Relaxed structures: HfTeS4

In HfTeS4, a fraction x of the Te atoms was replaced by Se. Every composition used one cell of 12 atoms with 2 of these sites, and the atoms and the lattice relaxed.

HfTeS4 (C2/m), relaxed in vdW-DF3-opt2 (Quantum ESPRESSO):
{"group": "C2/m", "cell": {"a": 13.206, "b": 3.703, "c": 6.554, "beta": 119.14}, "sites": [["Hf", "2a", 0, 0, 0], ["S", "4i", 0.1247, 0.5, 0.2813], ["S", "4i", 0.1303, 0, 0.8105], ["Te", "2d", 0, 0.5, 0.5]]}

HfTeS4 (C2/m), relaxed in r2SCAN+D3(BJ)+SOC (our DFT code):
{"group": "C2/m", "cell": {"a": 13.341, "b": 3.697, "c": 6.538, "beta": 118.7}, "sites": [["Hf", "2a", 0, 0, 0], ["S", "4i", 0.1215, 0.5, 0.2794], ["S", "4i", 0.1263, 0, 0.805], ["Te", "2d", 0, 0.5, 0.5]]}

HfTeS4 (C2/m), relaxed in optB88-vdW (CP2K):
{"group": "C2/m", "cell": {"a": 13.207, "b": 3.738, "c": 6.633, "beta": 119.42}, "sites": [["Hf", "2a", 0, 0, 0], ["S", "4i", 0.1254, 0.5, 0.2779], ["S", "4i", 0.1317, 0, 0.8155], ["Te", "2d", 0, 0.5, 0.5]]}

Hf2TeSeS8 (P-1), relaxed in rVV10 (our DFT code):
{"group": "P-1", "cell": {"a": 6.88, "b": 6.906, "c": 7.409, "alpha": 105.52, "beta": 105.66, "gamma": 114.06}, "sites": [["Hf", "1a", 0, 0, 0], ["Hf", "1b", 0, 0, 0.5], ["S", "2i", 0.0311, 0.283, 0.8285], ["S", "2i", 0.0461, 0.292, 0.3342], ["S", "2i", 0.4544, 0.1985, 0.6534], ["S", "2i", 0.4551, 0.1972, 0.1731], ["Se", "1h", 0.5, 0.5, 0.5], ["Te", "1e", 0.5, 0.5, 0]]}

Hf2TeSeS8 (P-1), relaxed in vdW-DF3-opt2 (Quantum ESPRESSO):
{"group": "P-1", "cell": {"a": 6.822, "b": 6.852, "c": 7.304, "alpha": 105.42, "beta": 105.56, "gamma": 114.47}, "sites": [["Hf", "1a", 0, 0, 0], ["Hf", "1b", 0, 0, 0.5], ["S", "2i", 0.0305, 0.2836, 0.8285], ["S", "2i", 0.048, 0.2939, 0.3352], ["S", "2i", 0.4554, 0.1994, 0.6527], ["S", "2i", 0.4561, 0.1982, 0.1749], ["Se", "1h", 0.5, 0.5, 0.5], ["Te", "1e", 0.5, 0.5, 0]]}

Hf2TeSeS8 (P-1), relaxed in r2SCAN+D3(BJ)+SOC (our DFT code):
{"group": "P-1", "cell": {"a": 6.886, "b": 6.916, "c": 7.291, "alpha": 105.26, "beta": 105.37, "gamma": 115.32}, "sites": [["Hf", "1a", 0, 0, 0], ["Hf", "1b", 0, 0, 0.5], ["S", "2i", 0.0355, 0.2819, 0.8294], ["S", "2i", 0.0521, 0.292, 0.3358], ["S", "2i", 0.4529, 0.2043, 0.6536], ["S", "2i", 0.4534, 0.2033, 0.175], ["Se", "1h", 0.5, 0.5, 0.5], ["Te", "1e", 0.5, 0.5, 0]]}

Hf2TeSeS8 (P-1), relaxed in HSE06+D3(BJ) (our DFT code):
{"group": "P-1", "cell": {"a": 6.692, "b": 6.729, "c": 7.215, "alpha": 105.55, "beta": 105.64, "gamma": 114.06}, "sites": [["Hf", "1a", 0, 0, 0], ["Hf", "1b", 0, 0, 0.5], ["S", "2i", 0.0324, 0.2878, 0.8302], ["S", "2i", 0.051, 0.2987, 0.3373], ["S", "2i", 0.4591, 0.2039, 0.654], ["S", "2i", 0.4598, 0.2026, 0.1773], ["Se", "1h", 0.5, 0.5, 0.5], ["Te", "1e", 0.5, 0.5, 0]]}

Hf2TeSeS8 (P-1), relaxed in optB88-vdW (CP2K):
{"group": "P-1", "cell": {"a": 6.842, "b": 6.878, "c": 7.365, "alpha": 105.49, "beta": 105.65, "gamma": 114.04}, "sites": [["Hf", "1a", 0, 0, 0], ["Hf", "1b", 0, 0, 0.5], ["S", "2i", 0.0266, 0.2802, 0.8267], ["S", "2i", 0.0437, 0.2904, 0.3332], ["S", "2i", 0.4532, 0.1953, 0.651], ["S", "2i", 0.4539, 0.1938, 0.1732], ["Se", "1h", 0.5, 0.5, 0.5], ["Te", "1e", 0.5, 0.5, 0]]}

HfSeS4 (P-1), relaxed in r2SCAN+D3(BJ) (our DFT code):
{"group": "P-1", "cell": {"a": 3.593, "b": 6.3, "c": 6.854, "alpha": 62.65, "beta": 74.82, "gamma": 90.0}, "sites": [["Hf", "1a", 0, 0, 0], ["S", "2i", 0.1229, 0.4587, 0.754], ["S", "2i", 0.3785, 0.0519, 0.2432], ["Se", "1e", 0.5, 0.5, 0]]}

HfSeS4 (P-1), relaxed in rVV10 (our DFT code):
{"group": "P-1", "cell": {"a": 3.653, "b": 6.401, "c": 6.845, "alpha": 62.18, "beta": 74.53, "gamma": 90.0}, "sites": [["Hf", "1a", 0, 0, 0], ["S", "2i", 0.1268, 0.4598, 0.7461], ["S", "2i", 0.3757, 0.0462, 0.2488], ["Se", "1e", 0.5, 0.5, 0]]}

HfSeS4 (P-1), relaxed in vdW-DF3-opt2 (Quantum ESPRESSO):
{"group": "P-1", "cell": {"a": 3.598, "b": 6.313, "c": 6.789, "alpha": 62.31, "beta": 74.64, "gamma": 90.0}, "sites": [["Hf", "1a", 0, 0, 0], ["S", "2i", 0.1266, 0.7922, 0.7466], ["S", "2i", 0.3754, 0.7032, 0.2493], ["Se", "1e", 0.5, 0.5, 0]]}

HfSeS4 (started in P-1), relaxed in r2SCAN+D3(BJ)+SOC (our DFT code):
{"group": "C2/m", "cell": {"a": 13.228, "b": 3.592, "c": 6.299, "beta": 118.43}, "sites": [["Hf", "2a", 0, 0, 0], ["S", "4i", 0.1216, 0.5, 0.9483], ["S", "4i", 0.123, 0, 0.4586], ["Se", "2d", 0, 0.5, 0.5]]}

HfSeS4 (P-1), relaxed in HSE06+D3(BJ) (our DFT code):
{"group": "P-1", "cell": {"a": 3.551, "b": 6.234, "c": 6.665, "alpha": 117.74, "beta": 105.43, "gamma": 90.0}, "sites": [["Hf", "1a", 0, 0, 0], ["S", "2i", 0.1258, 0.7871, 0.2519], ["S", "2i", 0.3747, 0.699, 0.7492], ["Se", "1e", 0.5, 0.5, 0]]}

HfSeS4 (started in P-1), relaxed in optB88-vdW (CP2K):
{"group": "C2/m", "cell": {"a": 13.155, "b": 3.626, "c": 6.357, "beta": 118.89}, "sites": [["Hf", "2a", 0, 0, 0], ["S", "4i", 0.1246, 0.5, 0.2933], ["S", "4i", 0.1274, 0, 0.7958], ["Se", "2d", 0, 0.5, 0.5]]}
